Relaxed structures: LaOBr

Hydrostatic pressure was applied to LaOBr. The atoms and the lattice relaxed at each pressure.

LaOBr (P4/nmm), relaxed in LDA+SOC (our DFT code):
{"group": "P4/nmm", "origin": 2, "cell": {"a": 4.083, "c": 7.191}, "sites": [["Br", "2c", 0.25, 0.25, 0.3662], ["La", "2c", 0.25, 0.25, 0.8353], ["O", "2a", 0.25, 0.75, 0]]}

LaOBr (P4/nmm), relaxed in r2SCAN+D3(BJ)-ATM (our DFT code):
{"group": "P4/nmm", "origin": 2, "cell": {"a": 4.144, "c": 7.472}, "sites": [["Br", "2c", 0.25, 0.25, 0.3614], ["La", "2c", 0.25, 0.25, 0.8398], ["O", "2a", 0.25, 0.75, 0]]}

LaOBr (P4/nmm), relaxed in HSE06 (our DFT code) (doubtful: it relaxed to a cell whose proportions differ from the given one's by over 8%):
{"group": "P4/nmm", "origin": 2, "cell": {"a": 4.076, "c": 8.519}, "sites": [["Br", "2c", 0.25, 0.25, 0.3326], ["La", "2c", 0.25, 0.25, 0.8574], ["O", "2a", 0.25, 0.75, 0]]}

LaOBr (P4/nmm), relaxed in optB88-vdW (SIESTA):
{"group": "P4/nmm", "origin": 2, "cell": {"a": 4.173, "c": 7.484}, "sites": [["Br", "2c", 0.25, 0.25, 0.3633], ["La", "2c", 0.25, 0.25, 0.8382], ["O", "2a", 0.25, 0.75, 0]]}

LaOBr (P4/nmm), at 0.5 GPa, relaxed in r2SCAN (our DFT code):
{"group": "P4/nmm", "origin": 2, "cell": {"a": 4.144, "c": 7.526}, "sites": [["Br", "2c", 0.25, 0.25, 0.3602], ["La", "2c", 0.25, 0.25, 0.8407], ["O", "2a", 0.25, 0.75, 0]]}

LaOBr (P4/nmm), at 0.5 GPa, relaxed in PBEsol (Quantum ESPRESSO):
{"group": "P4/nmm", "origin": 2, "cell": {"a": 4.113, "c": 7.286}, "sites": [["Br", "2c", 0.25, 0.25, 0.3654], ["La", "2c", 0.25, 0.25, 0.8366], ["O", "2a", 0.25, 0.75, 0]]}

LaOBr (P4/nmm), at 0.5 GPa, relaxed in LDA+SOC (our DFT code):
{"group": "P4/nmm", "origin": 2, "cell": {"a": 4.078, "c": 7.154}, "sites": [["Br", "2c", 0.25, 0.25, 0.3668], ["La", "2c", 0.25, 0.25, 0.8345], ["O", "2a", 0.25, 0.75, 0]]}

LaOBr (P4/nmm), at 0.5 GPa, relaxed in r2SCAN+D3(BJ)-ATM (our DFT code):
{"group": "P4/nmm", "origin": 2, "cell": {"a": 4.142, "c": 7.4}, "sites": [["Br", "2c", 0.25, 0.25, 0.3629], ["La", "2c", 0.25, 0.25, 0.8385], ["O", "2a", 0.25, 0.75, 0]]}

LaOBr (P4/nmm), at 0.5 GPa, relaxed in HSE06 (our DFT code):
{"group": "P4/nmm", "origin": 2, "cell": {"a": 4.109, "c": 7.776}, "sites": [["Br", "2c", 0.25, 0.25, 0.3541], ["La", "2c", 0.25, 0.25, 0.8457], ["O", "2a", 0.25, 0.75, 0]]}

LaOBr (P4/nmm), at 0.5 GPa, relaxed in optB88-vdW (SIESTA):
{"group": "P4/nmm", "origin": 2, "cell": {"a": 4.17, "c": 7.423}, "sites": [["Br", "2c", 0.25, 0.25, 0.3645], ["La", "2c", 0.25, 0.25, 0.8371], ["O", "2a", 0.25, 0.75, 0]]}

LaOBr (P4/nmm), at 1 GPa, relaxed in r2SCAN (our DFT code):
{"group": "P4/nmm", "origin": 2, "cell": {"a": 4.144, "c": 7.442}, "sites": [["Br", "2c", 0.25, 0.25, 0.362], ["La", "2c", 0.25, 0.25, 0.8392], ["O", "2a", 0.25, 0.75, 0]]}

LaOBr (P4/nmm), at 1 GPa, relaxed in PBEsol (Quantum ESPRESSO):
{"group": "P4/nmm", "origin": 2, "cell": {"a": 4.109, "c": 7.239}, "sites": [["Br", "2c", 0.25, 0.25, 0.3662], ["La", "2c", 0.25, 0.25, 0.8356], ["O", "2a", 0.25, 0.75, 0]]}

LaOBr (P4/nmm), at 1 GPa, relaxed in LDA+SOC (our DFT code):
{"group": "P4/nmm", "origin": 2, "cell": {"a": 4.074, "c": 7.121}, "sites": [["Br", "2c", 0.25, 0.25, 0.3673], ["La", "2c", 0.25, 0.25, 0.8338], ["O", "2a", 0.25, 0.75, 0]]}

LaOBr (P4/nmm), at 1 GPa, relaxed in r2SCAN+D3(BJ)-ATM (our DFT code):
{"group": "P4/nmm", "origin": 2, "cell": {"a": 4.139, "c": 7.345}, "sites": [["Br", "2c", 0.25, 0.25, 0.364], ["La", "2c", 0.25, 0.25, 0.8374], ["O", "2a", 0.25, 0.75, 0]]}

LaOBr (P4/nmm), at 1 GPa, relaxed in HSE06 (our DFT code):
{"group": "P4/nmm", "origin": 2, "cell": {"a": 4.121, "c": 7.549}, "sites": [["Br", "2c", 0.25, 0.25, 0.36], ["La", "2c", 0.25, 0.25, 0.8419], ["O", "2a", 0.25, 0.75, 0]]}

LaOBr (P4/nmm), at 1 GPa, relaxed in optB88-vdW (SIESTA):
{"group": "P4/nmm", "origin": 2, "cell": {"a": 4.166, "c": 7.375}, "sites": [["Br", "2c", 0.25, 0.25, 0.3654], ["La", "2c", 0.25, 0.25, 0.8362], ["O", "2a", 0.25, 0.75, 0]]}

LaOBr (P4/nmm), at 1.5 GPa, relaxed in r2SCAN (our DFT code):
{"group": "P4/nmm", "origin": 2, "cell": {"a": 4.142, "c": 7.379}, "sites": [["Br", "2c", 0.25, 0.25, 0.3633], ["La", "2c", 0.25, 0.25, 0.838], ["O", "2a", 0.25, 0.75, 0]]}

LaOBr (P4/nmm), at 1.5 GPa, relaxed in PBEsol (Quantum ESPRESSO):
{"group": "P4/nmm", "origin": 2, "cell": {"a": 4.104, "c": 7.201}, "sites": [["Br", "2c", 0.25, 0.25, 0.3669], ["La", "2c", 0.25, 0.25, 0.8348], ["O", "2a", 0.25, 0.75, 0]]}

LaOBr (P4/nmm), at 1.5 GPa, relaxed in LDA+SOC (our DFT code):
{"group": "P4/nmm", "origin": 2, "cell": {"a": 4.069, "c": 7.092}, "sites": [["Br", "2c", 0.25, 0.25, 0.3677], ["La", "2c", 0.25, 0.25, 0.8332], ["O", "2a", 0.25, 0.75, 0]]}

LaOBr (P4/nmm), at 1.5 GPa, relaxed in r2SCAN+D3(BJ)-ATM (our DFT code):
{"group": "P4/nmm", "origin": 2, "cell": {"a": 4.135, "c": 7.298}, "sites": [["Br", "2c", 0.25, 0.25, 0.3649], ["La", "2c", 0.25, 0.25, 0.8365], ["O", "2a", 0.25, 0.75, 0]]}

LaOBr (P4/nmm), at 1.5 GPa, relaxed in HSE06 (our DFT code):
{"group": "P4/nmm", "origin": 2, "cell": {"a": 4.123, "c": 7.435}, "sites": [["Br", "2c", 0.25, 0.25, 0.3627], ["La", "2c", 0.25, 0.25, 0.8399], ["O", "2a", 0.25, 0.75, 0]]}

LaOBr (P4/nmm), at 1.5 GPa, relaxed in optB88-vdW (SIESTA):
{"group": "P4/nmm", "origin": 2, "cell": {"a": 4.161, "c": 7.332}, "sites": [["Br", "2c", 0.25, 0.25, 0.3661], ["La", "2c", 0.25, 0.25, 0.8354], ["O", "2a", 0.25, 0.75, 0]]}
